Crystal record: Mg6Pd4ZnCdSi4 (Cm)

This crystal was derived from Mg3Ir2ZnSi2 (P3m1) by replacing 50% of the Zn by Cd in an ordered pattern, then replacing Ir by Pd.

VASP relaxed the cell in r2SCAN, with PBE PAW potentials (Mg, Si, Zn, Pd, Cd), a 450 eV cutoff, Gaussian smearing of 0.1 eV. A copy was also relaxed with the machine-learned potential SevenNet-l3i5.

Computing times, on virtual CPUs of a shared Intel Xeon server
Method | k-points | One run
r2SCAN (VASP) | 8×5×8 | not given
r2SCAN (GPAW) | 8×5×8 | 2.2 h on 8 CPUs
SevenNet-l3i5 | n/a | 1.3 s on 1 CPU
One run is the wall time to compute the 16-atom cell from scratch, at fixed geometry with those k-points, plus any analysis of its bands, orbitals and charges, which differs between methods.

The density of states is a broadened average over interpolated bands, and can be 20% or more from the value at the Fermi level itself.

Property | r2SCAN | SevenNet-l3i5
Formation energy (eV/atom) | −0.399 | −0.401
Volume per atom (Å³) | 16.85 | 17.11
Bulk modulus (GPa) | n/a | 83
Density of states within 0.4 eV of E_F (states/eV per atom) | 0.26 | n/a

It has no band gap in r2SCAN, and the states at the Fermi level are mainly Pd d and Si p.

At 0 K, SevenNet-l3i5 finds it unstable, with imaginary vibration in a supercell of 32 atoms (down to 55i cm⁻¹).

The crystal is monoclinic (Cm). Its primitive cell in POSCAR format:
Mg6Pd4ZnCdSi4
1.0
-4.2643 0 0
0 7.4094 0.0028
2.1321 -3.7084 -8.5365
Mg Si Cd Zn Pd
6 4 1 1 4
Direct
0.9959 0.0125 0.9917
0.4977 0.4801 0.9954
0.8277 0.8273 0.6553
0.3298 0.3312 0.6596
0.7418 0.0783 0.4837
0.2415 0.5711 0.4831
0.4018 0.0679 0.8036
0.9075 0.5762 0.815
0.1647 0.8292 0.3295
0.6575 0.3258 0.3149
0.5723 0.8996 0.1445
0.0812 0.4188 0.1624
0.6619 0.6589 0.3239
0.1621 0.1641 0.3242
0.9117 0.2474 0.8233
0.4077 0.7411 0.8154